Relaxed structures from a DFT study of Ru on As's site in As2Te3 (C2/m)

They can include metastable forms and reference structures, such as a clean host or a free molecule. Learned potentials proposed many of the starting structures, and made any amorphous part.

A periodic cell (As19RuTe30, charge -1), relaxed in r2SCAN+rVV10:
50
Lattice="-0.8559 0 9.9521 7.3066 -10.0542 0.0239 7.3066 10.0542 0.0239" pbc="T T T"
Te 5.378 -6.005 0.345
Te 5.391 -1.986 0.288
Te 5.392 1.989 0.286
Te 5.379 6.017 0.343
Te 12.697 0.003 0.353
As 10.08 -4.044 1.391
As 10.157 0.001 1.421
As 10.077 4.049 1.391
As 2.882 -1.927 1.508
As 2.882 1.929 1.507
Te 7.551 0 2.734
Te 7.544 -4.062 2.775
Te 7.536 4.069 2.763
Te 7.736 -8.264 3.2
Te 7.733 8.273 3.198
Te 3.726 -4.041 3.338
Te 10.997 -1.996 3.322
Te 3.674 0 3.326
Te 10.989 2.005 3.322
Te 3.737 4.043 3.335
As 8.563 -2.01 4.237
As 8.552 2.013 4.227
As 8.601 -5.978 4.335
As 8.585 5.981 4.328
Ru 1.612 0.002 4.775
As 5.226 -2.005 5.634
As 5.219 2.014 5.633
As 5.224 -6.018 5.722
As 5.216 6.024 5.719
As 12.531 0.004 5.761
Te 2.633 -1.888 6.396
Te 2.629 1.891 6.4
Te 10.052 -3.982 6.56
Te 10.066 0.006 6.615
Te 10.059 3.992 6.56
Te 6.219 -3.948 7.142
Te 6.241 0.005 7.104
Te 6.215 3.955 7.14
Te 6.268 -8.042 7.205
Te 6.265 8.05 7.201
As 3.521 -0.002 8.535
As 10.849 -1.987 8.573
As 10.852 1.997 8.575
As 3.528 -4.049 8.654
As 3.532 4.05 8.66
Te 8.305 -6.001 9.627
Te 8.319 -2.007 9.593
Te 1.043 0 9.629
Te 8.32 2.013 9.591
Te 8.301 6.004 9.622

A periodic cell (As19RuTe30, charge +1, atomic moments summing to 1.5 μB), relaxed in r2SCAN+rVV10:
50
Lattice="-0.8559 0 9.9521 7.3066 -10.0542 0.0239 7.3066 10.0542 0.0239" pbc="T T T"
Te 5.364 -1.987 0.26
Te 5.369 1.992 0.258
Te 5.417 -6.036 0.377
Te 12.704 0.004 0.387
Te 5.422 6.047 0.373
As 2.862 -2.006 1.407
As 10.136 0.001 1.42
As 2.868 2.012 1.406
As 10.148 -4.004 1.461
As 10.142 4.007 1.461
Te 7.536 -4.06 2.744
Te 7.511 0.001 2.673
Te 7.529 4.065 2.741
Te 7.72 -8.248 3.162
Te 7.712 8.255 3.163
Te 3.725 -4.039 3.339
Te 3.673 0.002 3.316
Te 3.736 4.043 3.337
Te 10.928 -2 3.39
Te 10.922 2.005 3.389
As 8.464 -1.996 4.216
As 8.458 2 4.214
As 8.599 -5.975 4.323
As 8.588 5.979 4.322
Ru 1.623 0.002 4.685
As 5.238 -6.039 5.708
As 5.208 -1.982 5.653
As 5.204 1.988 5.65
As 5.233 6.047 5.706
As 12.555 0.004 5.783
Te 2.619 -1.918 6.37
Te 2.618 1.923 6.372
Te 10.076 -3.989 6.603
Te 10.095 0.005 6.649
Te 10.078 3.995 6.599
Te 6.205 -3.956 7.143
Te 6.228 0.001 7.145
Te 6.205 3.962 7.138
Te 6.281 -8.03 7.217
Te 6.279 8.038 7.215
As 3.522 0.001 8.506
As 3.562 -4.143 8.621
As 10.883 -1.955 8.599
As 10.883 1.963 8.6
As 3.57 4.148 8.62
Te 8.343 -2.008 9.621
Te 1.033 0.004 9.613
Te 8.342 2.01 9.62
Te 8.338 -5.99 9.664
Te 8.33 5.993 9.661

A periodic cell (As19RuTe30, charge +3), relaxed in r2SCAN+rVV10:
50
Lattice="-0.8559 0 9.9521 7.3066 -10.0542 0.0239 7.3066 10.0542 0.0239" pbc="T T T"
Te 5.308 -1.979 0.251
Te 5.315 1.98 0.254
Te 5.411 -6.027 0.421
Te 12.701 0.004 0.421
Te 5.417 6.033 0.417
As 2.793 -2.035 1.314
As 2.802 2.041 1.318
As 10.144 -3.968 1.512
As 10.121 0 1.491
As 10.137 3.968 1.511
Te 7.502 -0.002 2.706
Te 7.537 -4.054 2.765
Te 7.529 4.06 2.76
Te 7.721 -8.257 3.16
Te 3.645 0.004 3.175
Te 7.71 8.26 3.161
Te 3.691 -3.996 3.307
Te 3.697 4 3.309
Te 10.911 -2.011 3.462
Te 10.903 2.014 3.461
As 8.583 -5.989 4.339
As 8.429 -2.007 4.268
As 8.419 2.009 4.264
As 8.577 5.993 4.338
Ru 1.672 -0.001 4.632
As 5.246 -6.039 5.736
As 5.2 -1.978 5.672
As 5.197 1.981 5.671
As 5.245 6.046 5.736
As 12.59 0.003 5.804
Te 2.588 -1.888 6.372
Te 2.586 1.892 6.374
Te 10.079 -4.016 6.628
Te 10.076 4.018 6.62
Te 10.115 0.004 6.712
Te 6.293 -8.024 7.242
Te 6.191 -3.951 7.187
Te 6.171 -0.001 7.196
Te 6.188 3.952 7.184
Te 6.293 8.031 7.243
As 3.483 0.003 8.515
As 3.562 -4.181 8.621
As 10.912 -1.939 8.645
As 10.912 1.946 8.647
As 3.568 4.184 8.617
Te 0.97 0.002 9.548
Te 8.319 -5.931 9.672
Te 8.359 -1.982 9.675
Te 8.359 1.978 9.675
Te 8.316 5.93 9.665

A periodic cell (As19RuTe30, charge +3, atomic moments summing to 1.5 μB), relaxed in r2SCAN+rVV10:
50
Lattice="-0.8559 0 9.9521 7.3066 -10.0542 0.0239 7.3066 10.0542 0.0239" pbc="T T T"
Te 5.324 -1.978 0.234
Te 5.338 1.99 0.239
Te 5.418 -6.01 0.393
Te 12.717 0.002 0.428
Te 5.427 6.026 0.395
As 2.797 -2.042 1.313
As 2.81 2.049 1.313
As 10.125 -0.003 1.449
As 10.154 -3.968 1.489
As 10.149 3.969 1.491
Te 7.522 -0.002 2.673
Te 7.579 -4.069 2.806
Te 7.574 4.07 2.81
Te 7.738 -8.228 3.178
Te 3.641 -0.001 3.176
Te 7.731 8.231 3.19
Te 3.776 -4.011 3.283
Te 3.782 4.019 3.29
Te 10.942 -1.986 3.41
Te 10.941 1.993 3.402
As 8.467 -1.981 4.249
As 8.468 1.978 4.247
As 8.701 -5.988 4.381
As 8.698 5.984 4.383
Ru 1.66 0.004 4.643
As 5.192 -1.985 5.612
As 5.192 1.994 5.608
As 5.201 -6.058 5.691
As 5.199 6.069 5.686
As 12.555 0.007 5.801
Te 2.588 -1.892 6.366
Te 2.587 1.901 6.357
Te 10.048 -3.959 6.621
Te 10.043 3.957 6.616
Te 10.082 0.006 6.72
Te 6.186 -3.97 7.112
Te 6.182 0.004 7.128
Te 6.19 3.978 7.101
Te 6.28 -8.022 7.217
Te 6.283 8.04 7.212
As 3.51 0.003 8.528
As 3.548 -4.173 8.588
As 3.569 4.176 8.595
As 10.912 -1.944 8.658
As 10.911 1.948 8.665
Te 8.333 -5.939 9.64
Te 8.351 -2.003 9.647
Te 0.991 0.007 9.575
Te 8.352 2.001 9.65
Te 8.32 5.938 9.64

A periodic cell (As19RuTe30, charge -3), relaxed in r2SCAN+rVV10:
50
Lattice="-0.8559 0 9.9521 7.3066 -10.0542 0.0239 7.3066 10.0542 0.0239" pbc="T T T"
Te 5.361 -2.01 0.294
Te 5.362 1.997 0.294
Te 5.385 -6.04 0.415
Te 12.658 -0.005 0.357
Te 5.382 6.03 0.424
As 10.127 -3.92 1.426
As 10.114 -0.005 1.384
As 10.13 3.909 1.422
As 2.889 -1.955 1.524
As 2.89 1.949 1.526
Te 7.466 -4.032 2.74
Te 7.448 -0.004 2.747
Te 7.471 4.021 2.745
Te 7.655 -8.209 3.102
Te 7.654 8.194 3.103
Te 3.714 -0.005 3.289
Te 3.671 -4.067 3.418
Te 10.93 -1.955 3.397
Te 10.933 1.941 3.395
Te 3.664 4.049 3.418
As 8.45 -2.003 4.237
As 8.456 1.992 4.24
As 8.488 -5.954 4.295
As 8.497 5.943 4.299
Ru 1.481 -0.007 4.761
As 5.095 -2.025 5.621
As 5.089 2.018 5.623
As 13.882 -0.008 5.666
As 5.308 -6.086 5.799
As 5.311 6.075 5.807
Te 2.518 -1.862 6.435
Te 2.514 1.85 6.438
Te 10.111 -3.958 6.55
Te 10.335 -0.009 6.518
Te 10.111 3.942 6.547
Te 6.187 -3.937 7.133
Te 6.146 -0.004 7.051
Te 6.19 3.924 7.135
Te 6.381 -7.964 7.426
Te 6.386 7.953 7.43
As 10.853 -1.843 8.402
As 10.852 1.832 8.395
As 3.469 -0.005 8.521
As 3.529 -4.122 8.706
As 3.528 4.112 8.71
Te 8.319 -2.001 9.585
Te 8.318 1.988 9.586
Te 8.307 -5.94 9.694
Te 0.999 -0.01 9.671
Te 8.306 5.923 9.69

A periodic cell (As19RuTe30, charge -2, atomic moments summing to 0.7 μB), relaxed in r2SCAN+rVV10:
50
Lattice="-0.8559 0 9.9521 7.3066 -10.0542 0.0239 7.3066 10.0542 0.0239" pbc="T T T"
Te 5.333 -1.987 0.295
Te 5.333 1.974 0.299
Te 5.387 -6.027 0.403
Te 12.666 -0.003 0.353
Te 5.392 6.017 0.408
As 10.124 -3.916 1.422
As 10.12 -0.005 1.377
As 10.124 3.904 1.425
As 2.841 -1.996 1.536
As 2.842 1.985 1.539
Te 7.487 -4.01 2.761
Te 7.464 -0.005 2.76
Te 7.483 3.997 2.762
Te 7.628 -8.174 3.075
Te 7.632 8.159 3.078
Te 3.648 -0.006 3.334
Te 3.669 -4.085 3.392
Te 10.976 -1.965 3.36
Te 10.974 1.952 3.362
Te 3.67 4.07 3.386
As 8.507 -1.989 4.248
As 8.503 1.977 4.249
As 8.509 -5.953 4.31
As 8.507 5.937 4.314
Ru 1.361 -0.008 4.744
As 5.041 -2.002 5.547
As 5.041 1.99 5.549
As 5.325 -6.066 5.814
As 5.33 6.057 5.819
As 13.888 -0.003 5.935
Te 2.464 -1.895 6.402
Te 10.512 -0.006 6.439
Te 2.465 1.879 6.402
Te 10.13 -3.96 6.541
Te 10.127 3.945 6.543
Te 6.126 -0.008 6.968
Te 6.168 -3.899 7.093
Te 6.171 3.886 7.096
Te 6.445 -7.899 7.535
Te 6.443 7.897 7.541
As 10.874 -1.863 8.418
As 10.876 1.856 8.416
As 3.443 -0.009 8.556
As 3.512 -4.1 8.702
As 3.519 4.086 8.709
Te 8.332 -1.98 9.535
Te 8.335 1.972 9.534
Te 8.3 -5.94 9.698
Te 0.979 -0.009 9.706
Te 8.295 5.927 9.701

A periodic cell (As19RuTe30, atomic moments summing to 0.8 μB), relaxed in r2SCAN+rVV10:
50
Lattice="-0.8559 0 9.9521 7.3066 -10.0542 0.0239 7.3066 10.0542 0.0239" pbc="T T T"
Te 5.378 -1.984 0.271
Te 5.399 2.006 0.275
Te 5.408 -6.016 0.364
Te 12.697 0 0.372
Te 5.4 6.026 0.354
As 10.113 -4.025 1.428
As 2.881 -1.963 1.436
As 10.143 -0.004 1.419
As 10.123 4.015 1.441
As 2.888 1.961 1.455
Te 7.527 -0.001 2.703
Te 7.556 -4.08 2.767
Te 7.554 4.074 2.767
Te 7.73 -8.251 3.171
Te 7.733 8.257 3.18
Te 3.75 -4.043 3.342
Te 3.683 -0.007 3.339
Te 3.757 4.041 3.338
Te 10.96 -1.983 3.357
Te 10.965 1.994 3.358
As 8.513 -2.008 4.227
As 8.511 1.999 4.223
As 8.622 -5.989 4.34
As 8.621 5.983 4.341
Ru 1.6 -0.009 4.718
As 5.187 -2.002 5.599
As 5.168 2.007 5.613
As 5.206 -6.023 5.713
As 5.205 6.035 5.705
As 12.532 0.009 5.771
Te 2.613 -1.887 6.404
Te 2.594 1.904 6.409
Te 10.052 -3.976 6.581
Te 10.065 0.016 6.649
Te 10.045 3.99 6.597
Te 6.184 -3.949 7.123
Te 6.215 0.011 7.072
Te 6.205 3.959 7.111
Te 6.266 -8.035 7.208
Te 6.259 8.05 7.201
As 3.554 0.011 8.527
As 3.554 -4.099 8.626
As 10.867 -1.978 8.59
As 10.868 1.979 8.6
As 3.548 4.091 8.643
Te 8.33 -2.014 9.614
Te 1.062 0.007 9.627
Te 8.325 2.02 9.607
Te 8.332 -5.993 9.652
Te 8.336 6.009 9.67

A periodic cell (As19RuTe30, charge +2, atomic moments summing to 0.8 μB), relaxed in r2SCAN+rVV10:
50
Lattice="-0.8559 0 9.9521 7.3066 -10.0542 0.0239 7.3066 10.0542 0.0239" pbc="T T T"
Te 5.346 -1.99 0.244
Te 5.363 2.004 0.247
Te 5.417 -6.016 0.394
Te 12.705 0.003 0.411
Te 5.424 6.034 0.392
As 2.839 -2.017 1.318
As 2.852 2.026 1.33
As 10.126 -0.004 1.445
As 10.152 -3.985 1.488
As 10.146 3.981 1.491
Te 7.502 -0.003 2.674
Te 7.55 -4.075 2.756
Te 7.546 4.075 2.757
Te 7.732 -8.248 3.156
Te 3.663 -0.009 3.213
Te 7.727 8.253 3.161
Te 3.732 -4.024 3.318
Te 3.736 4.024 3.324
Te 10.918 -1.988 3.422
Te 10.916 1.992 3.416
As 8.44 -2.001 4.23
As 8.439 1.999 4.228
As 8.617 -5.989 4.34
As 8.615 5.991 4.336
Ru 1.653 -0.002 4.633
As 5.192 -1.987 5.635
As 5.191 1.995 5.636
As 5.229 -6.044 5.714
As 5.227 6.056 5.71
As 12.575 0.008 5.795
Te 2.602 -1.886 6.385
Te 2.6 1.898 6.381
Te 10.074 -3.987 6.616
Te 10.068 3.992 6.613
Te 10.098 0.01 6.694
Te 6.191 -3.955 7.143
Te 6.2 0.004 7.133
Te 6.201 3.966 7.134
Te 6.288 -8.025 7.229
Te 6.285 8.042 7.226
As 3.548 0.008 8.508
As 3.561 -4.167 8.592
As 10.905 -1.949 8.63
As 10.904 1.955 8.634
As 3.576 4.17 8.598
Te 8.35 -2.005 9.646
Te 1.034 0.009 9.569
Te 8.349 1.999 9.646
Te 8.347 -5.955 9.655
Te 8.334 5.952 9.654

A periodic cell (As19RuTe30, charge +2, atomic moments summing to 2.2 μB), relaxed in r2SCAN+rVV10:
50
Lattice="-0.8559 0 9.9521 7.3066 -10.0542 0.0239 7.3066 10.0542 0.0239" pbc="T T T"
Te 5.352 -1.985 0.255
Te 5.36 1.994 0.257
Te 5.412 -6.029 0.373
Te 12.702 0.001 0.378
Te 5.419 6.038 0.369
As 2.829 -2.038 1.396
As 10.129 0 1.423
As 2.837 2.044 1.393
As 10.144 -3.972 1.468
As 10.139 3.975 1.472
Te 7.525 0 2.68
Te 7.572 -4.061 2.801
Te 7.566 4.066 2.806
Te 7.743 -8.229 3.177
Te 7.742 8.235 3.185
Te 3.784 -4.027 3.297
Te 3.687 0.002 3.28
Te 3.786 4.035 3.301
Te 10.957 -1.988 3.385
Te 10.956 1.994 3.381
As 8.491 -1.983 4.238
As 8.49 1.983 4.238
As 8.692 -5.987 4.377
As 8.692 5.986 4.381
Ru 1.653 0.006 4.703
As 5.186 -1.978 5.615
As 5.183 1.987 5.609
As 5.191 -6.047 5.682
As 5.188 6.054 5.678
As 12.532 0.006 5.772
Te 2.584 -1.9 6.382
Te 2.582 1.906 6.381
Te 10.036 -3.98 6.6
Te 10.033 3.981 6.597
Te 10.068 0.004 6.666
Te 6.199 -3.969 7.093
Te 6.194 0.005 7.112
Te 6.2 3.973 7.086
Te 6.265 -8.026 7.196
Te 6.266 8.037 7.19
As 3.556 -4.147 8.604
As 10.883 -1.952 8.609
As 3.484 0.002 8.585
As 10.882 1.957 8.615
As 3.567 4.15 8.605
Te 8.341 -2.006 9.624
Te 0.993 0.006 9.625
Te 8.338 2.009 9.625
Te 8.34 -5.983 9.666
Te 8.333 5.986 9.666

A periodic cell (As19RuTe30, charge -1), relaxed in r2SCAN+rVV10:
50
Lattice="-0.8559 0 9.9521 7.3066 -10.0542 0.0239 7.3066 10.0542 0.0239" pbc="T T T"
Te 5.325 -1.872 0.242
Te 5.323 1.871 0.239
Te 5.414 -6.033 0.388
Te 12.689 0 0.423
Te 5.413 6.031 0.387
As 10.193 -4.02 1.414
As 10.184 0.002 1.437
As 10.193 4.02 1.414
As 2.874 -2 1.453
As 2.877 1.999 1.456
Te 7.43 -4.055 2.7
Te 7.385 0.001 2.678
Te 7.43 4.054 2.699
Te 7.48 -8.045 2.814
Te 7.478 8.047 2.812
Te 3.717 -4.051 3.423
Te 10.885 -2.012 3.446
Te 3.659 -0.004 3.449
Te 10.885 2.01 3.447
Te 3.723 4.051 3.428
As 8.372 -2.021 4.171
As 8.371 2.018 4.172
As 8.54 -6.059 4.285
As 1.168 -0.001 4.263
As 8.535 6.056 4.283
As 5.274 -2.117 5.59
As 5.27 2.118 5.585
As 5.284 -6.058 5.769
As 12.579 -0.002 5.809
As 5.281 6.057 5.769
Te 10.113 -4.011 6.643
Te 10.116 4.012 6.643
Te 2.88 -1.904 6.719
Te 10.126 0 6.658
Te 2.876 1.9 6.722
Te 6.308 -4.022 7.202
Te 5.976 0.002 7.157
Te 6.305 4.018 7.199
Te 6.274 -8.05 7.276
Te 6.274 8.048 7.276
Ru 3.685 -0.002 8.42
As 3.624 -4.025 8.58
As 10.893 -2.012 8.597
As 10.892 2.011 8.594
As 3.62 4.024 8.579
Te 8.394 -6.062 9.634
Te 8.379 -2.018 9.642
Te 1.321 0.001 9.641
Te 8.376 2.013 9.636
Te 8.395 6.057 9.633

A periodic cell (As19RuTe30, charge +1, atomic moments summing to 1.5 μB), relaxed in r2SCAN+rVV10:
50
Lattice="-0.8559 0 9.9521 7.3066 -10.0542 0.0239 7.3066 10.0542 0.0239" pbc="T T T"
Te 5.362 -1.894 0.237
Te 5.363 1.89 0.239
Te 5.393 -6.045 0.377
Te 12.692 -0.001 0.439
Te 5.405 6.051 0.38
As 10.164 -3.978 1.41
As 10.168 -0.005 1.435
As 10.142 3.968 1.397
As 2.922 -2.004 1.493
As 2.911 2.027 1.468
Te 7.339 -0.004 2.615
Te 7.415 -4.054 2.672
Te 7.412 4.05 2.677
Te 7.513 -8.038 2.806
Te 7.52 8.043 2.813
Te 3.711 -4.05 3.434
Te 10.832 -2.017 3.449
Te 3.675 0.002 3.445
Te 10.832 2.008 3.445
Te 3.705 4.042 3.423
As 8.299 -2.009 4.145
As 8.3 2.002 4.145
As 8.524 -6.041 4.284
As 1.184 0.006 4.282
As 8.528 6.039 4.288
As 5.237 -2.134 5.575
As 5.278 2.13 5.616
As 5.312 -6.063 5.764
As 12.641 0.003 5.805
As 5.34 6.062 5.782
Te 10.16 -4.013 6.645
Te 10.167 -0.003 6.622
Te 10.138 4.007 6.649
Te 2.844 -1.908 6.722
Te 2.864 1.912 6.726
Te 6.294 -4.024 7.187
Te 5.994 -0.01 7.16
Te 6.317 4.03 7.227
Te 6.305 -8.053 7.299
Te 6.312 8.065 7.31
Ru 3.669 -0.006 8.426
As 3.58 -4.083 8.594
As 10.917 -1.974 8.59
As 10.921 1.978 8.593
As 3.603 4.085 8.597
Te 8.386 -2.014 9.619
Te 8.383 1.996 9.617
Te 8.387 -6.06 9.653
Te 1.325 -0.005 9.656
Te 8.375 6.057 9.664

A periodic cell (As19RuTe30, charge +3), relaxed in r2SCAN+rVV10:
50
Lattice="-0.8559 0 9.9521 7.3066 -10.0542 0.0239 7.3066 10.0542 0.0239" pbc="T T T"
Te 5.469 -1.94 0.266
Te 5.469 1.941 0.264
Te 5.371 -6.129 0.395
Te 12.603 0 0.415
Te 5.384 6.139 0.389
As 10.036 -0.005 1.316
As 10.131 -3.942 1.377
As 10.11 3.946 1.36
As 3.066 -2.059 1.589
As 3.066 2.053 1.604
Te 7.22 0.001 2.506
Te 7.329 4.068 2.64
Te 7.347 -4.07 2.656
Te 7.622 -8.07 2.834
Te 7.613 8.074 2.837
Te 10.694 1.978 3.345
Te 3.664 -4.111 3.447
Te 10.698 -1.967 3.366
Te 3.689 4.105 3.469
Te 3.752 -0.005 3.573
As 8.157 -1.982 4.085
As 8.153 1.99 4.076
As 8.48 -6.018 4.32
As 8.459 6.014 4.307
As 1.247 -0.002 4.394
As 5.341 -2.104 5.69
As 5.342 2.105 5.689
As 5.403 -6.064 5.76
As 12.675 0.007 5.765
As 5.403 6.065 5.756
Te 10.164 0.008 6.535
Te 10.198 -4.028 6.579
Te 10.196 4.03 6.582
Te 2.932 -1.904 6.812
Te 2.936 1.904 6.814
Te 6.372 -4.058 7.245
Te 6.374 4.058 7.24
Te 6.305 -8.087 7.318
Te 6.095 -0.006 7.258
Te 6.304 8.096 7.311
As 10.896 -1.952 8.532
Ru 3.752 -0.001 8.54
As 10.893 1.955 8.535
As 3.635 -4.128 8.612
As 3.643 4.125 8.618
Te 8.338 -2.08 9.539
Te 8.331 2.056 9.53
Te 8.463 -6.175 9.713
Te 8.45 6.181 9.693
Te 1.477 0.006 9.759

A periodic cell (As19RuTe30, charge -3), relaxed in r2SCAN+rVV10:
50
Lattice="-0.8559 0 9.9521 7.3066 -10.0542 0.0239 7.3066 10.0542 0.0239" pbc="T T T"
Te 5.389 -1.886 0.127
Te 5.354 1.9 0.165
Te 5.443 6.019 0.331
Te 5.42 -6.137 0.374
Te 12.719 -0.007 0.351
As 2.899 2.036 1.371
As 10.185 4.02 1.351
As 2.976 -1.978 1.465
As 10.291 -3.858 1.579
As 10.259 -0.118 1.628
Te 7.498 0.007 2.815
Te 7.497 -4.117 2.856
Te 7.529 4.052 2.895
Te 7.628 -8.075 3.035
Te 7.721 8.07 2.97
Te 3.943 -4.053 3.412
Te 11.053 -2.033 3.395
Te 3.965 -0.018 3.361
Te 11.034 1.956 3.499
Te 3.901 4.027 3.483
As 8.543 2.063 4.337
As 1.534 -0.005 4.381
As 8.839 6.126 4.446
As 8.735 -6.065 4.465
As 7.851 -2.034 4.494
As 5.405 -2.077 5.373
As 5.23 2.168 5.473
As 5.015 -6.058 5.628
As 12.198 0.021 5.703
As 5.012 6.036 5.667
Te 2.869 1.879 6.641
Te 9.887 3.998 6.642
Te 9.879 -4.026 6.691
Te 9.808 -0.042 6.794
Te 2.563 -1.914 6.871
Te 6.194 -4.062 7.042
Te 6.085 -8.089 7.111
Te 5.959 0.001 7.093
Te 6.213 4.084 7.098
Te 6.074 8.075 7.112
Ru 3.68 0.023 8.384
As 3.549 -3.917 8.454
As 10.873 -1.977 8.605
As 3.56 4.082 8.603
As 10.835 1.988 8.685
Te 8.342 -6.147 9.646
Te 1.342 0.001 9.651
Te 8.322 2.026 9.738
Te 8.401 6.037 9.707
Te 8.359 -2.061 9.777

A periodic cell (As19RuTe30, atomic moments summing to 0.8 μB), relaxed in r2SCAN+rVV10:
50
Lattice="-0.8559 0 9.9521 7.3066 -10.0542 0.0239 7.3066 10.0542 0.0239" pbc="T T T"
Te 5.348 -1.884 0.255
Te 5.354 1.881 0.25
Te 5.407 -6.044 0.387
Te 12.691 -0.006 0.426
Te 5.416 6.036 0.378
As 10.187 -4.011 1.422
As 10.184 -0.004 1.447
As 2.888 2.006 1.445
As 10.18 4.002 1.429
As 2.879 -2 1.452
Te 7.434 -4.065 2.69
Te 7.372 -0.004 2.656
Te 7.43 4.053 2.694
Te 7.476 -8.039 2.802
Te 7.471 8.042 2.807
Te 3.715 -4.044 3.424
Te 3.722 4.035 3.421
Te 10.868 -2.016 3.466
Te 3.649 -0.002 3.454
Te 10.866 2.013 3.455
As 8.347 -2.021 4.165
As 8.347 2.009 4.167
As 8.537 -6.061 4.279
As 1.159 0.002 4.261
As 8.532 6.054 4.28
As 5.253 -2.138 5.579
As 5.258 2.12 5.579
As 5.282 -6.052 5.759
As 12.578 -0.001 5.791
As 5.293 6.048 5.754
Te 10.124 -4.033 6.65
Te 2.861 -1.91 6.744
Te 10.122 0.001 6.652
Te 2.862 1.902 6.738
Te 10.114 4.027 6.66
Te 5.972 -0.009 7.138
Te 6.296 -4.025 7.197
Te 6.302 4.017 7.191
Te 6.271 -8.05 7.272
Te 6.28 8.049 7.265
Ru 3.695 -0.005 8.428
As 3.598 -4.063 8.605
As 10.903 -1.993 8.599
As 10.893 1.983 8.596
As 3.608 4.058 8.585
Te 8.39 -6.052 9.646
Te 8.389 -2.016 9.639
Te 1.311 -0.002 9.649
Te 8.381 2.002 9.645
Te 8.38 6.047 9.651

A periodic cell (As19RuTe30, charge +2, atomic moments summing to 2.2 μB), relaxed in r2SCAN+rVV10:
50
Lattice="-0.8559 0 9.9521 7.3066 -10.0542 0.0239 7.3066 10.0542 0.0239" pbc="T T T"
Te 5.404 -1.914 0.236
Te 5.413 1.913 0.244
Te 5.38 -6.079 0.379
Te 12.675 0.001 0.412
Te 5.398 6.082 0.373
As 10.151 -3.95 1.38
As 10.165 -0.005 1.448
As 10.121 3.945 1.362
As 2.986 -2.053 1.517
As 2.98 2.068 1.494
Te 7.333 -0.007 2.644
Te 7.392 -4.063 2.673
Te 7.376 4.058 2.667
Te 7.534 -8.051 2.811
Te 7.535 8.056 2.809
Te 3.671 -4.053 3.432
Te 3.679 4.043 3.434
Te 10.816 -2.035 3.461
Te 3.72 -0.002 3.492
Te 10.795 2.034 3.457
As 8.261 2.026 4.15
As 8.282 -2.032 4.154
As 8.474 -6.048 4.296
As 1.23 0.002 4.29
As 8.463 6.044 4.289
As 5.249 -2.119 5.59
As 5.28 2.11 5.622
As 5.311 -6.05 5.779
As 12.617 0.004 5.765
As 5.326 6.056 5.782
Te 10.135 -4.033 6.64
Te 10.139 0.001 6.59
Te 10.12 4.031 6.643
Te 2.875 -1.897 6.748
Te 2.884 1.899 6.737
Te 6.311 -4.02 7.2
Te 6.004 -0.017 7.194
Te 6.327 4.029 7.217
Te 6.299 -8.072 7.266
Te 6.305 8.081 7.267
Ru 3.668 0.002 8.493
As 3.608 -4.112 8.563
As 10.908 -1.955 8.558
As 10.909 1.961 8.561
As 3.631 4.105 8.56
Te 8.37 -1.994 9.606
Te 8.364 1.972 9.602
Te 8.416 -6.072 9.666
Te 1.365 -0.006 9.676
Te 8.399 6.077 9.667

A periodic cell (As39RuTe60, charge +2, atomic moments summing to 2.2 μB), relaxed in r2SCAN+rVV10:
100
Lattice="-14.6132 0 -0.0479 -6.4507 10.0542 -9.9761 -6.4507 -10.0542 -9.9761" pbc="T T T"
Te -14.871 0.008 -19.631
As -17.414 0.01 -18.585
Te -12.7 -1.988 -17.075
Te -20.038 0.002 -17.116
Te -12.699 2.007 -17.065
Te -16.507 -2.029 -16.658
Te -16.512 2.023 -16.657
Te -23.782 -0.004 -16.649
As -11.649 -4.029 -15.609
As -18.949 -2.014 -15.633
As -11.592 0.007 -15.559
As -18.954 2.024 -15.629
As -11.658 4.051 -15.599
As -22.402 -2.072 -14.49
As -22.428 2.08 -14.515
As -15.184 -0.01 -14.369
As -15.11 -4.03 -14.333
As -15.127 4.006 -14.343
Te -17.568 -4.025 -13.383
Te -17.627 -0.002 -13.36
Te -17.576 4.007 -13.363
Te -10.279 -6.019 -13.331
Te -10.15 -1.897 -13.253
Te -10.276 6.037 -13.326
Te -10.169 1.906 -13.247
Te -21.361 -4.048 -12.912
Te -14.07 1.967 -12.857
Te -21.364 4.035 -12.934
Te -14.058 -6.042 -12.844
Te -14.068 -1.977 -12.849
Te -21.602 0.01 -12.837
Te -14.062 6.014 -12.848
Ru -9.375 -0.001 -11.484
As -9.369 -8.055 -11.41
As -16.669 -6.049 -11.409
As -9.359 -4.052 -11.396
As -16.678 -2.012 -11.418
As -16.683 1.996 -11.421
As -9.361 4.054 -11.41
As -16.67 6.018 -11.405
As -9.362 8.039 -11.404
Te -11.713 -0.007 -10.358
Te -11.918 -8.039 -10.343
Te -19.215 -6.03 -10.33
Te -11.911 -3.987 -10.335
Te -19.229 -2.012 -10.333
Te -19.231 2.015 -10.335
Te -11.905 3.988 -10.343
Te -19.217 6.026 -10.331
Te -11.916 8.036 -10.345
Te -8.465 -1.884 -9.806
Te -8.468 1.895 -9.825
Te -15.71 -8.039 -9.684
Te -8.408 -6.019 -9.662
Te -15.708 -4.002 -9.693
Te -15.693 -0.011 -9.699
Te -15.705 3.991 -9.694
Te -8.401 6.028 -9.668
Te -15.713 8.03 -9.682
As -18.25 -8.04 -8.607
As -10.961 -6.053 -8.615
As -18.254 -3.989 -8.634
As -10.922 -2.061 -8.56
As -18.234 0.009 -8.606
As -10.918 2.084 -8.567
As -18.255 4.005 -8.628
As -10.955 6.072 -8.616
As -18.256 8.052 -8.608
Te -13.573 -6.023 -7.165
Te -6.274 -4.001 -7.162
Te -6.266 0.018 -7.161
Te -13.565 6.029 -7.164
Te -13.534 -1.998 -7.13
Te -13.521 2.013 -7.131
Te -6.258 4.018 -7.144
Te -17.368 -2.005 -6.662
Te -17.346 2.002 -6.673
Te -10.041 4.006 -6.669
Te -17.356 -6.032 -6.623
Te -10.053 -4.021 -6.647
Te -10.001 -0.006 -6.617
Te -17.356 6.04 -6.634
As -12.5 -4.026 -5.63
As -5.213 -1.99 -5.65
As -12.438 0.01 -5.608
As -5.183 2.014 -5.634
As -12.474 4.049 -5.627
As -15.996 -4.008 -4.429
As -8.701 -2.021 -4.386
As -15.992 -0.011 -4.417
As -8.696 1.985 -4.389
As -16 4 -4.422
Te -11.136 -2.021 -3.36
Te -11.131 2.012 -3.367
Te -3.821 0.004 -3.344
Te -14.919 -2.009 -2.905
Te -7.622 -0.013 -2.886
Te -14.923 1.997 -2.912
As -10.227 -0.017 -1.436
Te -12.766 0.003 -0.351
